Relaxed structures: Ga3AlN2P2

Films of Ga3AlN2P2 with (11-20) faces were cut to different thicknesses. Each has the bulk's composition, and bare surfaces. The in-plane lattice was held at the bulk's, and all atoms relaxed.

The (11-20) surface of Ga3AlN2P2 (R3m), 3.5 Å film, relaxed in r2SCAN:
16
Lattice="11.7909 -0.0109 0 -1.0447 6.0049 0 0 0 14.7535" pbc="T T F"
P 0.619 1.28 6.054
P 5.992 4.285 6.066
N 9.234 2.808 6.936
N 2.838 5.876 6.97
Ga 2.691 1.302 7.067
Ga 11.081 2.833 7.124
Ga 8.06 4.246 7.087
Al 4.635 5.847 7.132
Al 5.157 2.844 7.621
Ga 10.559 5.836 7.629
Ga 8.582 1.244 7.667
Ga 2.168 4.305 7.686
N 3.36 2.873 7.783
N 8.711 5.81 7.818
P 6.515 1.283 8.688
P 0.097 4.282 8.7

The (11-20) surface of Ga3AlN2P2 (R3m), 3.5 Å film, relaxed in PBEsol:
16
Lattice="11.8128 0 0 -1.0411 5.9843 0 0 0 14.7535" pbc="T T F"
P 0.622 1.283 6.044
P 6.013 4.277 6.047
N 9.254 2.798 6.924
N 2.849 5.866 6.961
Ga 2.69 1.306 7.074
Ga 11.104 2.836 7.133
Ga 8.072 4.23 7.097
Al 4.654 5.829 7.141
Al 5.175 2.837 7.612
Ga 10.583 5.828 7.621
Ga 8.593 1.238 7.656
Ga 2.17 4.299 7.679
N 3.37 2.874 7.792
N 8.734 5.791 7.83
P 6.534 1.285 8.706
P 0.102 4.275 8.709

The (11-20) surface of Ga3AlN2P2 (R3m), 5.3 Å film, relaxed in r2SCAN:
24
Lattice="11.7909 -0.0109 0 -1.0447 6.0049 0 0 0 16.5069" pbc="T T F"
P 0.542 1.037 6.086
P 5.895 4.036 6.104
Ga 11.043 2.833 6.629
Al 4.604 5.858 6.639
N 9.192 2.781 6.707
N 2.809 5.832 6.726
Ga 2.746 1.337 6.852
Ga 8.101 4.308 6.861
Ga 11.64 0.118 8.253
P 6.538 1.241 8.253
Ga 8.814 1.586 8.253
N 3.291 2.735 8.253
Al 5.173 3.121 8.253
P 0.126 4.239 8.253
Ga 2.401 4.625 8.253
N 8.642 5.717 8.253
Ga 8.101 4.308 9.646
Ga 2.746 1.337 9.655
N 9.192 2.781 9.8
N 2.809 5.832 9.781
Ga 11.043 2.833 9.878
Al 4.604 5.858 9.868
P 0.542 1.037 10.421
P 5.895 4.036 10.403

The (11-20) surface of Ga3AlN2P2 (R3m), 5.3 Å film, relaxed in PBEsol:
24
Lattice="11.8128 0 0 -1.0411 5.9843 0 0 0 16.5069" pbc="T T F"
P 0.543 1.023 6.084
P 5.91 4.013 6.096
Ga 11.07 2.836 6.638
Al 4.623 5.844 6.649
N 9.212 2.774 6.695
N 2.818 5.811 6.716
Ga 2.745 1.333 6.859
Ga 8.112 4.296 6.87
Ga 11.658 0.145 8.253
P 6.561 1.258 8.253
Ga 8.842 1.593 8.253
N 3.294 2.737 8.253
Al 5.182 3.134 8.253
P 0.136 4.238 8.253
Ga 2.417 4.615 8.253
N 8.663 5.714 8.253
Ga 2.745 1.333 9.647
Ga 8.112 4.296 9.637
N 9.212 2.774 9.812
N 2.818 5.811 9.791
Ga 11.07 2.836 9.869
Al 4.623 5.844 9.858
P 0.543 1.023 10.423
P 5.91 4.013 10.411

The (11-20) surface of Ga3AlN2P2 (R3m), 7.0 Å film, relaxed in r2SCAN:
32
Lattice="11.7909 -0.0109 0 -1.0447 6.0049 0 0 0 18.2604" pbc="T T F"
P 0.563 1.056 5.967
P 5.914 4.056 5.99
Ga 11.051 2.775 6.718
Al 4.606 5.804 6.727
N 9.195 2.791 6.887
N 2.808 5.838 6.906
Ga 2.681 1.319 6.978
Ga 8.038 4.293 6.987
Ga 11.612 0.051 8.01
Al 5.158 3.056 8.018
N 3.3 2.717 8.206
N 8.648 5.696 8.214
P 6.494 1.195 8.318
Ga 8.802 1.539 8.279
P 0.083 4.196 8.314
Ga 2.39 4.568 8.276
P 0.606 1.193 9.946
P 5.972 4.198 9.942
Ga 2.912 1.565 9.984
N 9.171 2.694 10.047
Ga 8.279 4.541 9.981
N 2.778 5.719 10.054
Al 5.68 0.054 10.242
Ga 11.09 3.053 10.251
Ga 8.56 1.29 11.273
Ga 2.158 4.321 11.283
N 3.331 2.835 11.355
N 8.672 5.794 11.373
Al 5.128 2.802 11.533
Ga 10.529 5.778 11.542
P 6.436 1.053 12.271
P 0.041 4.058 12.293

The (11-20) surface of Ga3AlN2P2 (R3m), 7.0 Å film, relaxed in PBEsol:
32
Lattice="11.8128 0 0 -1.0411 5.9843 0 0 0 18.2604" pbc="T T F"
P 0.563 1.046 5.956
P 5.929 4.037 5.973
Ga 11.079 2.775 6.738
Al 4.627 5.787 6.748
N 9.214 2.786 6.886
N 2.818 5.823 6.91
Ga 2.671 1.313 6.989
Ga 8.041 4.278 7.002
Ga 11.63 0.064 7.999
Al 5.166 3.055 8.007
N 3.303 2.716 8.206
N 8.67 5.688 8.214
P 6.517 1.205 8.338
Ga 8.831 1.545 8.292
P 0.093 4.187 8.332
Ga 2.406 4.56 8.29
P 0.614 1.195 9.928
P 5.997 4.197 9.922
Ga 2.927 1.568 9.97
N 9.191 2.696 10.046
Ga 8.31 4.537 9.968
N 2.783 5.708 10.054
Al 5.687 0.062 10.253
Ga 11.109 3.056 10.261
Ga 8.561 1.286 11.258
Ga 2.15 4.306 11.271
N 3.339 2.83 11.351
N 8.693 5.778 11.374
Al 5.148 2.795 11.512
Ga 10.558 5.767 11.523
P 6.45 1.045 12.287
P 0.042 4.039 12.305

The (11-20) surface of Ga3AlN2P2 (R3m), 8.8 Å film, relaxed in r2SCAN:
40
Lattice="11.7909 -0.0109 0 -1.0447 6.0049 0 0 0 20.0139" pbc="T T F"
P 0.546 1.012 5.993
P 5.896 4.018 6.013
Ga 11.014 2.75 6.635
Al 4.573 5.783 6.653
N 9.175 2.778 6.89
N 2.791 5.826 6.906
Ga 2.665 1.297 7.02
Ga 8.019 4.271 7.033
Ga 11.615 0.036 8.069
Al 5.155 3.044 8.071
P 6.517 1.196 8.167
P 0.105 4.19 8.159
N 3.291 2.698 8.318
Ga 2.381 4.596 8.349
N 8.639 5.682 8.325
Ga 8.795 1.564 8.353
Al 5.693 0.044 10.007
P 0.582 1.141 10.007
Ga 2.933 1.594 10.007
N 9.19 2.667 10.007
Ga 11.102 3.043 10.007
P 5.936 4.135 10.007
Ga 8.294 4.572 10.007
N 2.796 5.691 10.007
Ga 8.795 1.564 11.661
N 3.291 2.698 11.695
Ga 2.381 4.596 11.665
N 8.639 5.682 11.689
P 6.517 1.196 11.846
Ga 11.615 0.036 11.945
Al 5.155 3.044 11.943
P 0.105 4.19 11.855
Ga 2.665 1.297 12.994
Ga 8.019 4.271 12.981
N 9.175 2.778 13.124
N 2.791 5.826 13.108
Ga 11.014 2.75 13.379
Al 4.573 5.783 13.361
P 0.546 1.012 14.021
P 5.896 4.018 14.001

The (11-20) surface of Ga3AlN2P2 (R3m), 8.8 Å film, relaxed in PBEsol:
40
Lattice="11.8128 0 0 -1.0411 5.9843 0 0 0 20.0139" pbc="T T F"
P 0.547 0.997 5.991
P 5.911 3.995 6.003
Ga 11.038 2.747 6.646
Al 4.593 5.766 6.666
N 9.191 2.772 6.886
N 2.799 5.81 6.907
Ga 2.657 1.293 7.036
Ga 8.023 4.256 7.052
Ga 11.632 0.052 8.07
Al 5.163 3.047 8.07
P 6.541 1.208 8.172
P 0.115 4.181 8.161
N 3.292 2.7 8.323
N 8.659 5.676 8.329
Ga 8.822 1.567 8.36
Ga 2.395 4.584 8.355
Al 5.701 0.055 10.007
P 0.59 1.136 10.007
Ga 2.945 1.591 10.007
N 9.214 2.672 10.007
Ga 11.127 3.048 10.007
P 5.959 4.128 10.007
Ga 8.323 4.563 10.007
N 2.802 5.681 10.007
Ga 8.822 1.567 11.654
N 3.292 2.7 11.691
Ga 2.395 4.584 11.659
N 8.659 5.676 11.685
P 6.541 1.208 11.842
Ga 11.632 0.052 11.944
Al 5.163 3.047 11.944
P 0.115 4.181 11.853
Ga 2.657 1.293 12.978
Ga 8.023 4.256 12.962
N 9.191 2.772 13.128
N 2.799 5.81 13.107
Al 4.593 5.766 13.348
Ga 11.038 2.747 13.368
P 0.547 0.997 14.023
P 5.911 3.995 14.011
